Relaxed structures: Rh4Co

Films of Rh4Co were cut with (001) or (100) faces. Each has the bulk's composition, and bare surfaces. Indices refer to the conventional cell of the ordered crystal (C2/m). On the cubic axes of the simpler crystal in which Co and Rh aren't told apart, (001) is of the type {311} and (100) is of the type {211}. The in-plane lattice was held at the bulk's, and all atoms relaxed.

Rh4Co (C2/m), spin-polarized, relaxed in PBEsol (VASP):
{"group": "C2/m", "cell": {"a": 8.744, "b": 2.65, "c": 6.455, "beta": 119.96}, "sites": [["Co", "2a", 0, 0, 0], ["Rh", "4i", 0.0984, 0.5, 0.3939], ["Rh", "4i", 0.2044, 0, 0.8053]]}

The (001) surface of Rh4Co (C2/m), 11.2 Å film, spin-polarized, relaxed in PBEsol (VASP):
10
Lattice="2.65 0 0 -1.325 4.3722 0 0 0 22.9978" pbc="T T F"
Rh 1.325 2.815 6.698
Rh 0 0.802 7.543
Co 0 3.257 8.757
Rh 1.325 1.265 9.768
Rh 1.325 3.641 10.938
Rh 0 1.659 12.059
Rh 0 4.035 13.229
Co 1.325 2.043 14.24
Rh 0 0.126 15.455
Rh 0 2.485 16.3

The (100) surface of Rh4Co (C2/m), 11.4 Å film, spin-polarized, relaxed in PBEsol (VASP):
15
Lattice="6.4551 0 0 0 2.65 0 0 0 23.673" pbc="T T F"
Rh 0.01 1.325 6.62
Rh 4.308 0 7.339
Co 2.213 1.325 8.018
Rh 0.081 0 8.807
Rh 4.322 1.325 9.62
Rh 2.211 0 10.265
Rh 0.032 1.325 11.094
Co 4.367 0 11.837
Rh 2.248 1.325 12.579
Rh 0.069 0 13.408
Rh 4.413 1.325 14.053
Rh 2.199 0 14.866
Co 0.066 1.325 15.655
Rh 4.427 0 16.334
Rh 2.269 1.325 17.053
